Relaxed structures: YFe4Al8

One point defect at a time was put into YFe4Al8: Al vacancy (14-fold site); Fe-on-Al antisite (14-fold site). The perfect cell has 26 atoms. Its lattice was held, and the atoms relaxed.

A neutral Al vacancy (14-fold site) in YFe4Al8 (I4/mmm), 26-atom cell, spin-polarized, relaxed in PBEsol (GPAW):
25
Lattice="4.3171 4.3171 -2.4915 -4.3171 4.3171 -2.4915 -4.3171 4.3171 7.4744" pbc="T T T"
Al -1.975 8.619 -2.561
Al -1.47 4.317 -2.491
Y 4.119 4.317 -2.491
Al 0.06 6.671 -2.496
Fe -2.101 2.235 -1.267
Fe -2.128 6.461 -1.247
Al 0.018 2.922 0.013
Al -2.413 4.33 0.005
Al 0.01 5.708 0.012
Al -4.316 6.216 0
Al -2.912 8.634 0
Y -0.009 8.634 0
Fe -6.47 6.474 1.245
Fe -2.153 6.477 1.246
Fe -2.141 2.21 1.264
Al -1.373 4.317 2.491
Al 0.001 6.735 2.491
Al -4.307 7.243 2.479
Al -4.299 10.03 2.479
Al -1.975 8.649 2.561
Fe -2.141 6.424 3.719
Fe -6.445 6.491 3.739
Fe -6.418 10.717 3.759
Al -2.413 4.304 4.977
Al -4.257 6.28 4.987

A neutral Fe-on-Al antisite (14-fold site) in YFe4Al8 (I4/mmm), 26-atom cell, spin-polarized, relaxed in PBEsol (GPAW):
26
Lattice="4.3171 4.3171 -2.4915 -4.3171 4.3171 -2.4915 -4.3171 4.3171 7.4744" pbc="T T T"
Fe 2.165 6.464 -3.721
Al -1.334 4.317 -2.491
Fe 1.342 4.317 -2.491
Y 4.279 4.317 -2.491
Al 0.01 6.71 -2.489
Al -1.931 8.635 -2.544
Fe -2.155 6.483 -1.246
Al 0.021 2.945 -0.025
Al -2.423 4.325 -0.009
Al 0.009 5.696 -0.025
Al -4.315 6.232 0.003
Al -2.931 8.634 0
Y -0.02 8.634 0
Fe -2.149 2.153 1.224
Fe -6.47 6.473 1.25
Fe -2.153 6.478 1.242
Fe -2.155 10.786 1.246
Al -1.396 4.317 2.491
Al 0.002 6.72 2.489
Al -4.308 7.255 2.516
Al -1.931 8.633 2.544
Al -4.296 10.006 2.516
Fe -2.149 6.481 3.759
Al -2.423 4.31 4.992
Al -4.307 6.241 4.981
Fe -2.152 6.488 6.212
